Relaxed structures: Ti4Fe2IrRh

In Ti4Fe2IrRh, every Ti atom was replaced by Al, Zr or Hf. Each began in the structure of Ti4Fe2IrRh, and the atoms and the lattice relaxed within its symmetry.

Ti4Fe2IrRh (P4/mmm), spin-polarized, relaxed in PBEsol (VASP):
{"group": "P4/mmm", "cell": {"a": 4.258, "c": 6.004}, "sites": [["Fe", "1a", 0, 0, 0], ["Fe", "1d", 0.5, 0.5, 0.5], ["Ir", "1b", 0, 0, 0.5], ["Rh", "1c", 0.5, 0.5, 0], ["Ti", "4i", 0, 0.5, 0.2496]]}

Al4Fe2IrRh (P4/mmm), held on the lattice of Ti4Fe2IrRh, spin-polarized, relaxed in PBEsol (VASP):
{"group": "P4/mmm", "cell": {"a": 4.258, "c": 6.004}, "sites": [["Al", "4i", 0, 0.5, 0.2494], ["Fe", "1a", 0, 0, 0], ["Fe", "1d", 0.5, 0.5, 0.5], ["Ir", "1b", 0, 0, 0.5], ["Rh", "1c", 0.5, 0.5, 0]]}
